Relaxed structures: CaLa

In CaLa, every Ca atom was replaced by Sc, Sr or Y. Each began in the structure of CaLa, and the atoms and the lattice relaxed within its symmetry.

CaLa (P-3m1), relaxed in r2SCAN (our DFT code):
{"group": "P-3m1", "cell": {"a": 3.844, "c": 12.747}, "sites": [["Ca", "2d", "1/3", "2/3", 0.1287], ["La", "2d", "1/3", "2/3", 0.6128]]}

CaLa (P-3m1), relaxed in PBEsol (our DFT code):
{"group": "P-3m1", "cell": {"a": 3.741, "c": 12.448}, "sites": [["Ca", "2d", "1/3", "2/3", 0.1293], ["La", "2d", "1/3", "2/3", 0.6131]]}

CaLa (P-3m1), relaxed in r2SCAN+SOC (our DFT code):
{"group": "P-3m1", "cell": {"a": 3.845, "c": 12.749}, "sites": [["Ca", "2d", "1/3", "2/3", 0.1288], ["La", "2d", "1/3", "2/3", 0.6129]]}

CaLa (P-3m1), relaxed in r2SCAN-L (VASP):
{"group": "P-3m1", "cell": {"a": 3.82, "c": 12.644}, "sites": [["Ca", "2d", "1/3", "2/3", 0.1274], ["La", "2d", "1/3", "2/3", 0.6149]]}

CaLa (P-3m1), relaxed in HSE06 (our DFT code):
{"group": "P-3m1", "cell": {"a": 3.869, "c": 12.883}, "sites": [["Ca", "2d", "1/3", "2/3", 0.1291], ["La", "2d", "1/3", "2/3", 0.6131]]}

ScLa (P-3m1), relaxed in r2SCAN (our DFT code):
{"group": "P-3m1", "cell": {"a": 3.517, "c": 11.487}, "sites": [["La", "2d", "1/3", "2/3", 0.648], ["Sc", "2d", "1/3", "2/3", 0.108]]}

ScLa (P-3m1), relaxed in PBEsol (our DFT code):
{"group": "P-3m1", "cell": {"a": 3.436, "c": 11.226}, "sites": [["La", "2d", "1/3", "2/3", 0.6441], ["Sc", "2d", "1/3", "2/3", 0.1094]]}

ScLa (P-3m1), relaxed in r2SCAN+SOC (our DFT code):
{"group": "P-3m1", "cell": {"a": 3.519, "c": 11.482}, "sites": [["La", "2d", "1/3", "2/3", 0.6481], ["Sc", "2d", "1/3", "2/3", 0.108]]}

ScLa (P-3m1), relaxed in r2SCAN-L (VASP):
{"group": "P-3m1", "cell": {"a": 3.51, "c": 11.474}, "sites": [["La", "2d", "1/3", "2/3", 0.6469], ["Sc", "2d", "1/3", "2/3", 0.1076]]}

ScLa (P-3m1), relaxed in HSE06 (our DFT code):
{"group": "P-3m1", "cell": {"a": 3.551, "c": 11.537}, "sites": [["La", "2d", "1/3", "2/3", 0.6502], ["Sc", "2d", "1/3", "2/3", 0.1064]]}

SrLa (P-3m1), relaxed in PBEsol (our DFT code):
{"group": "P-3m1", "cell": {"a": 3.898, "c": 12.822}, "sites": [["La", "2d", "1/3", "2/3", 0.6076], ["Sr", "2d", "1/3", "2/3", 0.137]]}

SrLa (P-3m1), relaxed in r2SCAN+SOC (our DFT code):
{"group": "P-3m1", "cell": {"a": 4.011, "c": 13.23}, "sites": [["La", "2d", "1/3", "2/3", 0.6066], ["Sr", "2d", "1/3", "2/3", 0.1374]]}

SrLa (P-3m1), relaxed in r2SCAN-L (VASP):
{"group": "P-3m1", "cell": {"a": 3.997, "c": 13.155}, "sites": [["La", "2d", "1/3", "2/3", 0.6082], ["Sr", "2d", "1/3", "2/3", 0.1361]]}

SrLa (P-3m1), relaxed in HSE06 (our DFT code):
{"group": "P-3m1", "cell": {"a": 4.025, "c": 13.35}, "sites": [["La", "2d", "1/3", "2/3", 0.6071], ["Sr", "2d", "1/3", "2/3", 0.1367]]}

YLa (P-3m1), relaxed in PBEsol (our DFT code):
{"group": "P-3m1", "cell": {"a": 3.599, "c": 11.713}, "sites": [["La", "2d", "1/3", "2/3", 0.6322], ["Y", "2d", "1/3", "2/3", 0.1187]]}

YLa (P-3m1), relaxed in r2SCAN+SOC (our DFT code):
{"group": "P-3m1", "cell": {"a": 3.73, "c": 11.871}, "sites": [["La", "2d", "1/3", "2/3", 0.6338], ["Y", "2d", "1/3", "2/3", 0.1187]]}

YLa (P-3m1), relaxed in r2SCAN-L (VASP):
{"group": "P-3m1", "cell": {"a": 3.72, "c": 11.909}, "sites": [["La", "2d", "1/3", "2/3", 0.6344], ["Y", "2d", "1/3", "2/3", 0.1178]]}

YLa (P-3m1), relaxed in HSE06 (our DFT code):
{"group": "P-3m1", "cell": {"a": 3.755, "c": 11.972}, "sites": [["La", "2d", "1/3", "2/3", 0.6376], ["Y", "2d", "1/3", "2/3", 0.1169]]}

SrLa (P-3m1), held on the lattice of CaLa, relaxed in r2SCAN (our DFT code):
{"group": "P-3m1", "cell": {"a": 3.844, "c": 12.749}, "sites": [["La", "2d", "1/3", "2/3", 0.6082], ["Sr", "2d", "1/3", "2/3", 0.1357]]}

SrLa (P-3m1), held on the lattice of CaLa, relaxed in PBEsol (our DFT code):
{"group": "P-3m1", "cell": {"a": 3.741, "c": 12.446}, "sites": [["La", "2d", "1/3", "2/3", 0.6097], ["Sr", "2d", "1/3", "2/3", 0.135]]}

SrLa (P-3m1), held on the lattice of CaLa, relaxed in r2SCAN+SOC (our DFT code):
{"group": "P-3m1", "cell": {"a": 3.845, "c": 12.746}, "sites": [["La", "2d", "1/3", "2/3", 0.6083], ["Sr", "2d", "1/3", "2/3", 0.1357]]}

SrLa (P-3m1), held on the lattice of CaLa, relaxed in r2SCAN-L (VASP):
{"group": "P-3m1", "cell": {"a": 3.825, "c": 12.656}, "sites": [["La", "2d", "1/3", "2/3", 0.6096], ["Sr", "2d", "1/3", "2/3", 0.1345]]}

SrLa (P-3m1), held on the lattice of CaLa, relaxed in HSE06 (our DFT code):
{"group": "P-3m1", "cell": {"a": 3.869, "c": 12.887}, "sites": [["La", "2d", "1/3", "2/3", 0.6089], ["Sr", "2d", "1/3", "2/3", 0.135]]}
